Ti2NiPt (P4mm)

Ti2NiPt was derived from Ti2NiAu (P4mm) by replacing Au by Pt.

How was it computed?
r2SCAN: meta-GGA DFT (our DFT code), gave the structure
HSE06: hybrid DFT (our DFT code), relaxed for itself
PBEsol: plane-wave DFT (our DFT code), relaxed for itself
RPA@r2SCAN: random-phase approximation (VASP), at the r2SCAN geometry

Computing times, on virtual CPUs of a shared Intel Xeon server
Method | k-points | One run
r2SCAN (our DFT code) | 12×12×7 | 85 s on 1 CPU
r2SCAN (VASP) | 12×12×7 | not given
PBEsol (our DFT code) | 12×12×7 | 56 s on 1 CPU
v2-sregTM (VASP) | 12×12×7 | not given
SCAN (VASP) | 12×12×7 | not given
HSE06 (our DFT code) | 10×10×6 | 2.8 min on 4 CPUs
RPA@r2SCAN (VASP) | n/a | not given
One run is the wall time to compute the 4-atom cell from scratch, at fixed geometry with those k-points, plus any analysis of its bands, orbitals and charges, which differs between methods. The RPA's time for a cell covers about twenty starts of its program, on the primitive cell and several k-meshes, which count as one run.

The properties listed below are for a state with no moment on Ni. The RPA's numerical error is about 5 meV per atom in a crystal with a clear gap and 15 in one without, or at times three times that, so it doesn't resolve smaller differences. Its formation energies count from magnetic elements whose own energies can be 0.1 to 0.2 eV per atom off. HSE06 tends to make a metal's bands too wide and its moments too large, so a GGA is often nearer to measurement. The density of states is a broadened average over interpolated bands, and can be 20% or more from the value at the Fermi level itself.

Where are the atoms?
The crystal is tetragonal (P4mm). Its primitive cell in POSCAR format:
Ti2NiPt
1.0
0 0 3.2088
-3.2088 0 0
0 -5.7384 0
Ti Ni Pt
2 1 1
Direct
0 0 0.9746
0.5 0.5 0.2885
0 0 0.4741
0.5 0.5 0.7566

What is known of its stability?
At 0 K, r2SCAN finds no imaginary vibration at the zone centre.

What does the calculation predict?
Formation energy (eV/atom): r2SCAN gives −0.565, HSE06 gives −0.575, PBEsol gives −0.551, RPA@r2SCAN gives −0.530
Volume per atom (Å³): r2SCAN gives 14.77, HSE06 gives 14.80, PBEsol gives 14.39
Bulk modulus (GPa): PBEsol gives 163
Density of states at E_F (states/eV per atom): r2SCAN gives 1.17, HSE06 gives 0.85, PBEsol gives 1.19
Shear modulus (GPa): PBEsol gives 54
Highest phonon at Γ (cm⁻¹): r2SCAN gives 262, HSE06 gives 273, PBEsol gives 272

It has no band gap in r2SCAN. It has none in HSE06 either. The force field EAM has no result, as it relaxes the crystal to another structure.